Relaxed structures: Sc2InGaO6

One point defect at a time was put into Sc2InGaO6: O vacancy (next to 3 Ga and 1 Sc); Ga-on-Sc antisite. The perfect cell has 30 atoms. Its lattice was held, and the atoms relaxed.

A neutral O vacancy (next to 3 Ga and 1 Sc) in Sc2InGaO6 (P-3m1), 30-atom cell, relaxed in PBEsol (VASP):
29
Lattice="-5.0516 -2.9165 0 5.0516 -2.9165 0 0 0 12.404" pbc="T T T"
O 3.364 -1.949 0.923
O -3.346 -1.978 1.056
O -0.017 -1.912 1.056
Sc 3.336 -1.965 2.848
Sc -3.361 -1.976 3.14
Sc -0.023 -1.926 3.14
O -0.055 -5.773 3.175
O -1.658 -2.998 3.175
O 1.686 -2.917 3.329
O -3.297 -2.26 5.187
O -0.236 -1.729 5.187
Ga 1.453 -3.052 6.036
Ga -1.703 -2.588 6.338
Ga 0.277 -0.184 6.338
O -0.415 -4.13 6.782
O -3.241 -3.09 7.466
O -0.927 -1.265 7.466
Sc -0.063 -3.927 8.947
O 1.643 -2.942 8.985
Sc -1.722 -1.03 9.292
Sc 1.617 -0.979 9.292
O -0.068 -5.779 9.525
O -1.669 -3.005 9.525
O 0.05 -3.862 11.331
O 3.317 -3.872 11.376
O 1.675 -1.028 11.376
In -5.033 -2.907 12.26
In -1.664 -2.908 12.26
In 1.635 -2.947 12.388

A neutral Ga-on-Sc antisite in Sc2InGaO6 (P-3m1), 30-atom cell, relaxed in PBEsol (VASP):
{"group": "P31m", "cell": {"a": 5.833, "c": 12.404}, "sites": [["Ga", "1a", 0, 0, 0.2545], ["Ga", "3c", 0, 0.3252, 0.4972], ["In", "3c", 0, 0.3327, 0.0023], ["O", "1a", 0, 0, 0.0911], ["O", "1a", 0, 0, 0.4184], ["O", "2b", "1/3", "2/3", 0.0866], ["O", "2b", "1/3", "2/3", 0.428], ["O", "3c", 0, 0.3199, 0.2561], ["O", "3c", 0, 0.336, 0.744], ["O", "3c", 0, 0.669, 0.9161], ["O", "3c", 0, 0.6787, 0.5714], ["Sc", "2b", "1/3", "2/3", 0.2568], ["Sc", "3c", 0, 0.6683, 0.7438]]}
